Relaxed structures: AgBr

In AgBr, a fraction x of the Ag atoms was replaced by Cu. Every composition used one cell of 8 atoms with 4 of these sites, and the atoms and the lattice relaxed.

AgBr (F-43m), relaxed in PBEsol (our DFT code):
{"group": "F-43m", "cell": {"a": 6.138}, "sites": [["Ag", "4a", 0, 0, 0], ["Br", "4c", 0.25, 0.25, 0.25]]}

AgBr (F-43m), relaxed in LDA (VASP):
{"group": "F-43m", "cell": {"a": 6.035}, "sites": [["Ag", "4a", 0, 0, 0], ["Br", "4c", 0.25, 0.25, 0.25]]}

AgBr (F-43m), relaxed in r2SCAN+D4 (our DFT code):
{"group": "F-43m", "cell": {"a": 6.211}, "sites": [["Ag", "4a", 0, 0, 0], ["Br", "4c", 0.25, 0.25, 0.25]]}

AgBr (F-43m), relaxed in AM05 (SIESTA):
{"group": "F-43m", "cell": {"a": 6.233}, "sites": [["Ag", "4a", 0, 0, 0], ["Br", "4c", 0.25, 0.25, 0.25]]}

CuAg3Br4 (P-43m), relaxed in PBEsol (our DFT code):
{"group": "P-43m", "cell": {"a": 5.994}, "sites": [["Ag", "3c", 0, 0.5, 0.5], ["Br", "4e", 0.2331, 0.2331, 0.2331], ["Cu", "1a", 0, 0, 0]]}

CuAg3Br4 (P-43m), relaxed in r2SCAN+D4 (our DFT code):
{"group": "P-43m", "cell": {"a": 6.06}, "sites": [["Ag", "3c", 0, 0.5, 0.5], ["Br", "4e", 0.2325, 0.2325, 0.2325], ["Cu", "1a", 0, 0, 0]]}

CuAg3Br4 (P-43m), relaxed in AM05 (SIESTA):
{"group": "P-43m", "cell": {"a": 6.082}, "sites": [["Ag", "3c", 0, 0.5, 0.5], ["Br", "4e", 0.2333, 0.2333, 0.2333], ["Cu", "1a", 0, 0, 0]]}

CuAgBr2 (P-4m2), relaxed in PBEsol (our DFT code):
{"group": "P-4m2", "cell": {"a": 4.047, "c": 6.113}, "sites": [["Ag", "1c", 0.5, 0.5, 0.5], ["Br", "2g", 0, 0.5, 0.7816], ["Cu", "1a", 0, 0, 0]]}

CuAgBr2 (P-4m2), relaxed in LDA (VASP):
{"group": "P-4m2", "cell": {"a": 3.982, "c": 6.037}, "sites": [["Ag", "1c", 0.5, 0.5, 0.5], ["Br", "2g", 0, 0.5, 0.7807], ["Cu", "1a", 0, 0, 0]]}

CuAgBr2 (P-4m2), relaxed in r2SCAN+D4 (our DFT code):
{"group": "P-4m2", "cell": {"a": 4.054, "c": 6.26}, "sites": [["Ag", "1c", 0.5, 0.5, 0.5], ["Br", "2g", 0, 0.5, 0.7824], ["Cu", "1a", 0, 0, 0]]}

CuAgBr2 (P-4m2), relaxed in AM05 (SIESTA):
{"group": "P-4m2", "cell": {"a": 4.105, "c": 6.202}, "sites": [["Ag", "1c", 0.5, 0.5, 0.5], ["Br", "2g", 0, 0.5, 0.7814], ["Cu", "1a", 0, 0, 0]]}

Cu3AgBr4 (P-43m), relaxed in PBEsol (our DFT code):
{"group": "P-43m", "cell": {"a": 5.72}, "sites": [["Ag", "1a", 0, 0, 0], ["Br", "4e", 0.2654, 0.2654, 0.2654], ["Cu", "3c", 0, 0.5, 0.5]]}

Cu3AgBr4 (P-43m), relaxed in r2SCAN+D4 (our DFT code):
{"group": "P-43m", "cell": {"a": 5.77}, "sites": [["Ag", "1a", 0, 0, 0], ["Br", "4e", 0.2659, 0.2659, 0.2659], ["Cu", "3c", 0, 0.5, 0.5]]}

Cu3AgBr4 (P-43m), relaxed in AM05 (SIESTA):
{"group": "P-43m", "cell": {"a": 5.798}, "sites": [["Ag", "1a", 0, 0, 0], ["Br", "4e", 0.2655, 0.2655, 0.2655], ["Cu", "3c", 0, 0.5, 0.5]]}

CuBr (F-43m), relaxed in r2SCAN+D4 (our DFT code):
{"group": "F-43m", "cell": {"a": 5.627}, "sites": [["Br", "4c", 0.25, 0.25, 0.25], ["Cu", "4a", 0, 0, 0]]}

CuBr (F-43m), relaxed in AM05 (SIESTA):
{"group": "F-43m", "cell": {"a": 5.659}, "sites": [["Br", "4c", 0.25, 0.25, 0.25], ["Cu", "4a", 0, 0, 0]]}
